Relaxed structures: K3Nb2BiO9

One point defect at a time was put into K3Nb2BiO9: K vacancy (site 1 of 2); K vacancy (site 2 of 2); Nb vacancy. The perfect cell has 30 atoms. Its lattice was held, and the atoms relaxed.

A neutral K vacancy (site 1 of 2) in K3Nb2BiO9 (P-3m1), 30-atom cell, spin-polarized, relaxed in r2SCAN (VASP):
{"group": "P-3m1", "cell": {"a": 5.726, "c": 14.037}, "sites": [["Bi", "2c", 0, 0, 0.246], ["K", "1b", 0, 0, 0.5], ["K", "2d", "1/3", "2/3", 0.1648], ["K", "2d", "1/3", "2/3", 0.6671], ["Nb", "2d", "1/3", "2/3", 0.4178], ["Nb", "2d", "1/3", "2/3", 0.922], ["O", "3e", 0, 0.5, 0], ["O", "3f", 0, 0.5, 0.5], ["O", "6i", 0.1706, 0.3411, 0.3368], ["O", "6i", 0.1744, 0.3489, 0.8353]]}

A neutral K vacancy (site 1 of 2) in K3Nb2BiO9 (P-3m1), 30-atom cell, spin-polarized, relaxed in PBEsol (VASP) (doubtful):
{"group": "P-3m1", "cell": {"a": 5.718, "c": 14.021}, "sites": [["Bi", "2c", 0, 0, 0.2459], ["K", "1b", 0, 0, 0.5], ["K", "2d", "1/3", "2/3", 0.1645], ["K", "2d", "1/3", "2/3", 0.6672], ["Nb", "2d", "1/3", "2/3", 0.4182], ["Nb", "2d", "1/3", "2/3", 0.9223], ["O", "3e", 0, 0.5, 0], ["O", "3f", 0, 0.5, 0.5], ["O", "6i", 0.1709, 0.3417, 0.3372], ["O", "6i", 0.1749, 0.3498, 0.8357]]}

A neutral K vacancy (site 2 of 2) in K3Nb2BiO9 (P-3m1), 30-atom cell, spin-polarized, relaxed in r2SCAN (VASP):
29
Lattice="5.7263 0 0 -2.8631 4.9591 0 0 0 14.0366" pbc="T T T"
K 0 0 0.022
Nb 2.863 1.653 1.231
O 1.469 0.849 2.276
O 4.256 0.849 2.277
O 2.863 3.262 2.276
Bi 0 0 3.476
K 2.863 1.653 4.655
O 0 1.671 4.755
O -1.415 4.123 4.754
O 1.416 4.123 4.755
Nb 0 3.306 5.801
K 0 0 7.022
O 2.864 0.003 7.011
O 1.435 2.478 7.01
O 4.292 2.478 7.011
Nb 2.863 1.653 8.115
O 1.468 0.848 9.299
O 4.257 0.848 9.3
O 2.863 3.263 9.299
K 0 3.306 9.364
Bi 0 0 10.538
O 0 1.705 11.743
K 2.863 1.653 11.704
O -1.387 4.107 11.743
O 1.387 4.106 11.743
Nb 0 3.306 13.026
O 2.863 0.013 14.013
O 1.443 2.473 14.013
O 4.284 2.473 14.013

A neutral K vacancy (site 2 of 2) in K3Nb2BiO9 (P-3m1), 30-atom cell, spin-polarized, relaxed in PBEsol (VASP):
29
Lattice="5.7181 0 0 -2.859 4.952 0 0 0 14.0214" pbc="T T T"
K 0 0 0.023
Nb 2.859 1.65 1.209
O 1.47 0.85 2.264
O 4.246 0.85 2.268
O 2.857 3.254 2.264
Bi 0 0 3.47
K 2.859 1.651 4.647
O 0 1.673 4.758
O -1.411 4.116 4.758
O 1.411 4.116 4.758
Nb 0 3.301 5.807
K 0 0 7.014
O 2.859 0.002 7.006
O 1.432 2.475 7.006
O 4.287 2.475 7.006
Nb 2.859 1.65 8.11
O 1.471 0.848 9.285
O 4.249 0.848 9.283
O 2.86 3.254 9.285
K 0 3.301 9.353
Bi 0 0 10.53
O -0.002 1.708 11.737
K 2.859 1.651 11.695
O -1.383 4.1 11.743
O 1.378 4.1 11.737
Nb 0 3.301 12.994
O 2.861 0.013 13.999
O 1.444 2.468 13.995
O 4.279 2.468 13.999

A neutral Nb vacancy in K3Nb2BiO9 (P-3m1), 30-atom cell, spin-polarized, relaxed in r2SCAN (VASP):
29
Lattice="5.7263 0 0 -2.8631 4.9591 0 0 0 14.0366" pbc="T T T"
Nb 2.866 1.656 1.151
O 1.478 0.857 2.202
O 4.272 0.852 2.169
O 2.875 3.277 2.167
K 0.004 3.31 2.439
Bi 0.006 0.004 3.423
O -0.021 1.657 4.662
K 2.869 1.658 4.669
O -1.438 4.116 4.661
O 1.44 4.137 4.652
K 2.857 4.957 6.888
O 2.874 0.365 6.972
O 1.749 2.309 6.974
O 3.99 2.308 7.022
Nb 2.84 1.641 8.502
O 1.36 0.781 9.323
K -0.023 3.294 9.312
O 4.262 0.791 9.417
O 2.811 3.294 9.422
Bi 2.856 4.956 10.678
O 0.019 1.738 11.721
O -1.353 4.105 11.723
K 2.858 1.651 11.825
O 1.385 4.112 11.787
Nb -0.001 3.307 12.983
K 0.002 0.003 14.032
O 1.411 2.472 14.01
O 4.284 2.472 13.977
O -0.02 4.946 14.012

A neutral Nb vacancy in K3Nb2BiO9 (P-3m1), 30-atom cell, spin-polarized, relaxed in PBEsol (VASP):
29
Lattice="5.7181 0 0 -2.859 4.952 0 0 0 14.0214" pbc="T T T"
K 0.005 0.004 0.009
Nb 2.857 1.651 1.152
O 1.483 0.858 2.209
O 4.273 0.86 2.164
O 2.88 3.273 2.164
K 0.004 3.305 2.432
Bi 0.002 0.003 3.44
O 1.403 4.112 4.636
O 0.006 1.675 4.661
K 2.879 1.664 4.663
O -1.406 4.122 4.661
O 2.889 0.377 6.944
O 1.769 2.317 6.946
K 2.845 4.946 6.864
O 3.995 2.309 7.039
Nb 2.818 1.628 8.487
O 1.31 0.756 9.243
K -0.04 3.279 9.297
O 4.209 0.769 9.431
O 2.77 3.26 9.434
Bi 2.852 4.949 10.666
O 0.044 1.758 11.688
O -1.316 4.114 11.689
K 2.856 1.65 11.825
O 1.41 4.117 11.826
Nb -0.001 3.302 12.97
O 4.273 2.468 13.948
O 1.403 2.461 14.006
O -0.027 4.938 14.007
